Relaxed structures: GdFe4Al8

Biaxial strain was applied to GdFe4Al8 in the (001) plane. Positive strain is tensile. Indices refer to the conventional cell of the ordered crystal (I4/mmm). The atoms and the rest of the lattice relaxed, so that the only stress is the imposed one.

GdFe4Al8 (I4/mmm), spin-polarized, relaxed in PBEsol:
{"group": "I4/mmm", "cell": {"a": 8.637, "c": 4.965}, "sites": [["Al", "8i", 0, 0.3401, 0], ["Al", "8j", 0, 0.221, 0.5], ["Fe", "8f", 0.25, 0.25, 0.25], ["Gd", "2a", 0, 0, 0]]}

GdFe4Al8 (I4/mmm), -0.8% biaxial strain in the (001) plane, spin-polarized, relaxed in PBEsol:
{"group": "I4/mmm", "cell": {"a": 8.568, "c": 4.981}, "sites": [["Al", "8i", 0, 0.3399, 0], ["Al", "8j", 0, 0.221, 0.5], ["Fe", "8f", 0.25, 0.25, 0.25], ["Gd", "2a", 0, 0, 0]]}

GdFe4Al8 (I4/mmm), -1.6% biaxial strain in the (001) plane, spin-polarized, relaxed in PBEsol:
{"group": "I4/mmm", "cell": {"a": 8.499, "c": 4.998}, "sites": [["Al", "8i", 0, 0.3397, 0], ["Al", "8j", 0, 0.221, 0.5], ["Fe", "8f", 0.25, 0.25, 0.25], ["Gd", "2a", 0, 0, 0]]}

GdFe4Al8 (I4/mmm), -2.4% biaxial strain in the (001) plane, spin-polarized, relaxed in PBEsol:
{"group": "I4/mmm", "cell": {"a": 8.43, "c": 5.016}, "sites": [["Al", "8i", 0, 0.3394, 0], ["Al", "8j", 0, 0.221, 0.5], ["Fe", "8f", 0.25, 0.25, 0.25], ["Gd", "2a", 0, 0, 0]]}

GdFe4Al8 (I4/mmm), -2.4% biaxial strain in the (001) plane, other dimensions held, spin-polarized, relaxed in PBEsol:
{"group": "I4/mmm", "cell": {"a": 8.43, "c": 4.965}, "sites": [["Al", "8i", 0, 0.3399, 0], ["Al", "8j", 0, 0.2205, 0.5], ["Fe", "8f", 0.25, 0.25, 0.25], ["Gd", "2a", 0, 0, 0]]}
